Relaxed structures: CoNi4

Films of CoNi4 with (001) faces were cut to different thicknesses. Each has the bulk's composition, and bare surfaces. Indices refer to the conventional cell of the ordered crystal (C2/m). On the cubic axes of the simpler crystal in which Co and Ni aren't told apart, (001) is of the type {311}. The in-plane lattice was held at the bulk's, and all atoms relaxed.

The (001) surface of CoNi4 (C2/m), 5.2 Å film, spin-polarized, relaxed in PBEsol (VASP):
5
Lattice="2.4419 0 0 -1.2209 4.0603 0 0 0 17.1708" pbc="T T F"
Ni 1.221 2.554 6.594
Ni 0 0.715 7.531
Co 0 2.939 8.585
Ni 1.221 1.102 9.64
Ni 1.221 3.324 10.577

The (001) surface of CoNi4 (C2/m), 10.5 Å film, spin-polarized, relaxed in PBEsol (VASP):
10
Lattice="2.4419 0 0 -1.2209 4.0603 0 0 0 22.3982" pbc="T T F"
Ni 1.221 2.551 6.61
Ni 0 0.711 7.512
Co 0 2.952 8.594
Ni 1.221 1.091 9.607
Ni 1.221 3.304 10.682
Ni 0 1.452 11.717
Ni 0 3.665 12.791
Co 1.221 1.804 13.804
Ni 1.221 4.045 14.886
Ni 0 2.205 15.788

The (001) surface of CoNi4 (C2/m), 15.7 Å film, spin-polarized, relaxed in PBEsol (VASP):
15
Lattice="2.4419 0 0 -1.2209 4.0603 0 0 0 27.6256" pbc="T T F"
Ni 1.221 2.555 6.604
Ni 0 0.715 7.511
Co 0 2.953 8.588
Ni 1.221 1.093 9.609
Ni 1.221 3.304 10.674
Ni 0 1.453 11.721
Ni 0 3.664 12.776
Co 1.221 1.817 13.813
Ni 1.221 4.031 14.849
Ni 0 2.182 15.904
Ni 1.221 0.331 16.952
Ni 1.221 2.542 18.017
Co 0 0.681 19.037
Ni 0 2.919 20.114
Ni 1.221 1.079 21.021
